Relaxed structures: Sb

In pure Sb, a fraction x of the Sb atoms was replaced by Ge. Every composition used one cell of 8 atoms, and the atoms and the lattice relaxed.

Sb (R-3m), relaxed in PBEsol (our DFT code):
{"group": "R-3m", "cell": {"a": 4.319, "c": 11.143}, "sites": [["Sb", "6c", 0, 0, 0.2349]]}

Sb (R-3m), relaxed in AM05 (VASP):
{"group": "R-3m", "cell": {"a": 4.322, "c": 11.18}, "sites": [["Sb", "6c", 0, 0, 0.2348]]}

Sb (R-3m), relaxed in r2SCAN+SOC (our DFT code):
{"group": "R-3m", "cell": {"a": 4.342, "c": 11.699}, "sites": [["Sb", "6c", 0, 0, 0.2307]]}

Sb (R-3m), relaxed in HSE06 (our DFT code):
{"group": "R-3m", "cell": {"a": 4.32, "c": 11.461}, "sites": [["Sb", "6c", 0, 0, 0.2319]]}

Sb (R-3m), relaxed in LDA (CP2K):
{"group": "R-3m", "cell": {"a": 4.295, "c": 11.196}, "sites": [["Sb", "6c", 0, 0, 0.2338]]}

GeSb3 (R-3m), relaxed in PBEsol (our DFT code):
{"group": "R-3m", "cell": {"a": 8.24, "c": 11.145}, "sites": [["Ge", "6c", 0, 0, 0.2442], ["Sb", "18h", 0.014, 0.507, 0.7691]]}

GeSb3 (R-3m), relaxed in r2SCAN+SOC (our DFT code):
{"group": "R-3m", "cell": {"a": 8.31, "c": 11.642}, "sites": [["Ge", "6c", 0, 0, 0.2324], ["Sb", "18h", 0.0119, 0.5059, 0.7723]]}

GeSb3 (R-3m), relaxed in HSE06 (our DFT code):
{"group": "R-3m", "cell": {"a": 8.262, "c": 11.676}, "sites": [["Ge", "6c", 0, 0, 0.2317], ["Sb", "18h", 0.0121, 0.5061, 0.7729]]}

GeSb3 (R-3m), relaxed in LDA (CP2K):
{"group": "R-3m", "cell": {"a": 8.202, "c": 11.198}, "sites": [["Ge", "6c", 0, 0, 0.2392], ["Sb", "18h", 0.0128, 0.5064, 0.7699]]}

Ge5Sb3 (Pm-3m), unstable to distortion according to a learned potential, relaxed in PBEsol (our DFT code):
{"group": "Pm-3m", "cell": {"a": 5.649}, "sites": [["Ge", "1a", 0, 0, 0], ["Ge", "1b", 0.5, 0.5, 0.5], ["Ge", "3d", 0, 0, 0.5], ["Sb", "3c", 0, 0.5, 0.5]]}

Ge5Sb3 (Pm-3m), unstable to distortion according to a learned potential, relaxed in AM05 (VASP):
{"group": "Pm-3m", "cell": {"a": 5.652}, "sites": [["Ge", "1a", 0, 0, 0], ["Ge", "1b", 0.5, 0.5, 0.5], ["Ge", "3d", 0, 0, 0.5], ["Sb", "3c", 0, 0.5, 0.5]]}

Ge5Sb3 (Pm-3m), unstable to distortion according to a learned potential, relaxed in r2SCAN+SOC (our DFT code):
{"group": "Pm-3m", "cell": {"a": 5.685}, "sites": [["Ge", "1a", 0, 0, 0], ["Ge", "1b", 0.5, 0.5, 0.5], ["Ge", "3d", 0, 0, 0.5], ["Sb", "3c", 0, 0.5, 0.5]]}

Ge5Sb3 (Pm-3m), unstable to distortion according to a learned potential, relaxed in HSE06 (our DFT code):
{"group": "Pm-3m", "cell": {"a": 5.681}, "sites": [["Ge", "1a", 0, 0, 0], ["Ge", "1b", 0.5, 0.5, 0.5], ["Ge", "3d", 0, 0, 0.5], ["Sb", "3c", 0, 0.5, 0.5]]}

Ge5Sb3 (Pm-3m), unstable to distortion according to a learned potential, relaxed in LDA (CP2K):
{"group": "Pm-3m", "cell": {"a": 5.615}, "sites": [["Ge", "1a", 0, 0, 0], ["Ge", "1b", 0.5, 0.5, 0.5], ["Ge", "3d", 0, 0, 0.5], ["Sb", "3c", 0, 0.5, 0.5]]}

Ge7Sb (R3m), unstable to distortion according to a learned potential, relaxed in PBEsol (our DFT code):
{"group": "R3m", "cell": {"a": 7.688, "c": 9.415}, "sites": [["Ge", "3a", 0, 0, 0.2843], ["Ge", "9b", 0.0244, 0.5122, 0.7648], ["Ge", "9b", 0.185, 0.3699, 0.5733], ["Sb", "3a", 0, 0, 0.7014]]}

Ge7Sb (R3m), unstable to distortion according to a learned potential, relaxed in r2SCAN+SOC (our DFT code):
{"group": "R3m", "cell": {"a": 7.769, "c": 9.444}, "sites": [["Ge", "3a", 0, 0, 0.2668], ["Ge", "9b", 0.0134, 0.5067, 0.7564], ["Ge", "9b", 0.1749, 0.3499, 0.5791], ["Sb", "3a", 0, 0, 0.7269]]}

Ge7Sb (R3m), unstable to distortion according to a learned potential, relaxed in LDA (CP2K):
{"group": "R3m", "cell": {"a": 7.643, "c": 9.353}, "sites": [["Ge", "3a", 0, 0, 0.2801], ["Ge", "9b", 0.0234, 0.5117, 0.7617], ["Ge", "9b", 0.1808, 0.3616, 0.5747], ["Sb", "3a", 0, 0, 0.7109]]}

Ge (R-3m), relaxed in r2SCAN (our DFT code):
{"group": "R-3m", "cell": {"a": 3.734, "c": 4.784}, "sites": [["Ge", "3b", 0, 0, 0.5]]}

Ge (R-3m), relaxed in AM05 (VASP):
{"group": "R-3m", "cell": {"a": 3.688, "c": 4.853}, "sites": [["Ge", "3b", 0, 0, 0.5]]}

Ge (R-3m), relaxed in r2SCAN+SOC (our DFT code):
{"group": "R-3m", "cell": {"a": 3.735, "c": 4.777}, "sites": [["Ge", "3b", 0, 0, 0.5]]}
